Relaxed structures: AuScO2

Films of AuScO2 with (10-10) faces were cut to different thicknesses. Each has the bulk's composition, and bare surfaces. The in-plane lattice was held at the bulk's, and all atoms relaxed.

The (10-10) surface of AuScO2 (P63/mmc), 5.6 Å film, relaxed in PBEsol (Quantum ESPRESSO):
16
Lattice="3.213 0 0 0 12.1267 0 0 0 17.6496" pbc="T T F"
O 0 1.016 6.543
O 0 5.047 6.543
Au 0 3.032 6.602
Sc 1.607 0.323 7.489
Sc 1.607 5.741 7.489
O 0 7.056 8.245
O 0 11.134 8.245
Au 0 9.095 8.333
Au 1.607 3.032 9.317
O 1.607 0.993 9.405
O 1.607 5.071 9.405
Sc 0 6.386 10.161
Sc 0 11.804 10.161
Au 1.607 9.095 11.047
O 1.607 7.079 11.107
O 1.607 11.111 11.107

The (10-10) surface of AuScO2 (P63/mmc), 8.4 Å film, relaxed in PBEsol (Quantum ESPRESSO):
24
Lattice="3.213 0 0 0 12.1267 0 0 0 20.4394" pbc="T T F"
O 0 1.002 6.57
Au 0 3.032 6.628
O 0 5.062 6.57
Sc 1.607 0.213 7.46
Sc 1.607 5.85 7.46
O 0 7.052 8.331
O 0 11.138 8.331
Au 0 9.095 8.431
O 1.607 1.005 9.325
Au 1.607 3.032 9.334
O 1.607 5.059 9.325
Sc 0 0 10.22
Sc 0 6.063 10.22
O 1.607 7.068 11.115
Au 1.607 9.095 11.105
O 1.607 11.122 11.115
Au 0 3.032 12.009
O 0 0.988 12.108
O 0 5.075 12.108
Sc 1.607 6.277 12.98
Sc 1.607 11.913 12.98
Au 0 9.095 13.812
O 0 7.065 13.869
O 0 11.125 13.869

The (10-10) surface of AuScO2 (P63/mmc), 11.2 Å film, relaxed in PBEsol (Quantum ESPRESSO):
32
Lattice="3.213 0 0 0 12.1267 0 0 0 23.2292" pbc="T T F"
O 0 1.009 6.574
Au 0 3.032 6.647
O 0 5.054 6.574
Sc 1.607 0.26 7.484
Sc 1.607 5.804 7.484
O 0 7.06 8.305
O 0 11.13 8.305
Au 0 9.095 8.428
O 1.607 0.983 9.369
Au 1.607 3.032 9.376
O 1.607 5.081 9.369
Sc 0 6.212 10.214
Sc 0 11.978 10.214
O 1.607 7.069 11.209
Au 1.607 9.095 11.207
O 1.607 11.121 11.209
O 0 1.005 12.02
Au 0 3.032 12.022
O 0 5.058 12.02
Sc 1.607 0.149 13.015
Sc 1.607 5.915 13.015
O 0 7.046 13.86
Au 0 9.095 13.853
O 0 11.144 13.86
Au 1.607 3.032 14.801
O 1.607 0.996 14.924
O 1.607 5.067 14.924
Sc 0 6.323 15.745
Sc 0 11.867 15.745
Au 1.607 9.095 16.582
O 1.607 7.073 16.656
O 1.607 11.117 16.656

The (10-10) surface of AuScO2 (P63/mmc), 13.9 Å film, relaxed in PBEsol (Quantum ESPRESSO):
40
Lattice="3.213 0 0 0 12.1267 0 0 0 26.019" pbc="T T F"
O 0 1.007 6.574
Au 0 3.032 6.644
O 0 5.056 6.574
Sc 1.607 0.246 7.477
Sc 1.607 5.818 7.477
O 0 7.057 8.314
O 0 11.133 8.314
Au 0 9.095 8.428
O 1.607 0.991 9.358
Au 1.607 3.032 9.381
O 1.607 5.072 9.358
Sc 0 6.159 10.215
Sc 0 12.031 10.215
O 1.607 7.076 11.172
Au 1.607 9.095 11.187
O 1.607 11.114 11.172
O 0 0.984 12.059
Au 0 3.032 12.06
O 0 5.08 12.059
Sc 1.607 0 13.009
Sc 1.607 6.063 13.009
O 0 7.047 13.96
Au 0 9.095 13.959
O 0 11.143 13.96
O 1.607 1.013 14.847
Au 1.607 3.032 14.832
O 1.607 5.05 14.847
Sc 0 0.095 15.804
Sc 0 5.968 15.804
Au 1.607 9.095 16.638
O 1.607 7.055 16.661
O 1.607 11.135 16.661
Au 0 3.032 17.591
O 0 0.993 17.705
O 0 5.07 17.705
Sc 1.607 6.309 18.542
Sc 1.607 11.881 18.542
O 0 7.071 19.445
Au 0 9.095 19.375
O 0 11.12 19.445
